Crystal record: Mn2SnSe4 (I-42m)

Mn2SnSe4 was derived from Mn2GeSe4 (I-42m) by replacing Ge by Sn.

Our DFT code relaxed the cell in PBEsol, with our DFT code's soft PAW datasets, plane waves to 420 eV, Gaussian smearing of 0.02 eV. That geometry also served for the hybrid HSE06 (VASP). A copy was also relaxed with the machine-learned potential PET-OMat-S.

Computing times, on virtual CPUs of a shared AMD EPYC server
Method | k-points | One run
PBEsol (our DFT code) | 7×7×7 | 1.8 min on 1 CPU
r2SCAN (our DFT code) | 7×7×7 | 88 s on 1 CPU
MVS (VASP) | 7×7×7 | not given
DD-r2SCANH (our DFT code) | 4×4×4 | 89 s on 4 CPUs
HSE06 (VASP) | 3×3×3 | not given
PET-OMat-S | n/a | under 1 s on 1 CPU
PBEsol+DMFT (w2dynamics) | 6×6×6 | not given
One run is the wall time to compute the 7-atom cell from scratch, at fixed geometry with those k-points, plus any analysis of its bands, orbitals and charges, which differs between methods. One run of DD-r2SCANH (our DFT code) leaves out the run for its permittivity. Semilocal runs correct the energies, forces and stresses of HSE06 (VASP) for a coarse k-mesh, and a single run's time leaves them out. DMFT's k-points and times are for primitive cells, which can have fewer atoms, and one run covers its bands and all the iterations of its loop.

The formation energy's elemental references include antiferromagnetic fcc Mn. The HSE06 k-mesh is coarse, which can put its gap about 0.05 eV off. Bulk Mn2SnSe4 was computed with one antiparallel order, which can lower its symmetry. At its relaxed geometry under PBEsol, the parallel order ends about 240 meV per magnetic atom higher, and no other order was tried.

Band gap (eV): PBEsol gives 0.60, HSE06 gives 1.86
Formation energy (eV/atom): PBEsol gives −0.306, PET-OMat-S gives −0.386
Volume per atom (Å³): PBEsol gives 25.06, PET-OMat-S gives 28.58
Bulk modulus (GPa): PBEsol gives 28, PET-OMat-S gives 24

In PBEsol the gap is indirect; the valence edge is mainly Se p and Mn d; the conduction edge is mainly Mn d and Se p. r2SCAN in our DFT code disagrees on the formation energy, giving −0.717 eV/atom. The hybrid HSE06 in our DFT code has no result, as it relaxes the parent to another structure. Dynamical mean-field theory (PBEsol+DMFT in w2dynamics; U = 6 eV and J = 0.76 eV on Mn d; a static U of 3 eV on Se p) describes the paramagnet at 600 K. Such results depend on U and J, and a gap is typically 0.6 eV off. The paramagnet is an insulator, whose states are 23% Mn d just below the gap and 8% just above. It has a gap of about 0.8 eV and unscreened d moments of up to 4.7 μB.

At 0 K, PBEsol finds no imaginary vibration at the zone centre.

The crystal is tetragonal (I-42m). Its primitive cell in POSCAR format:
Mn2SnSe4
1.0
5.7176 -2.7693 2.7693
5.7176 2.7693 -2.7693
-5.7176 2.7693 2.7693
Mn Sn Se
2 1 4
Direct
0.25 0.75 0.5
0.75 0.25 0.5
0 0 0
0.8459 0.398 0
0.602 0.602 0.4479
0.398 0.8459 0
0.1541 0.1541 0.5521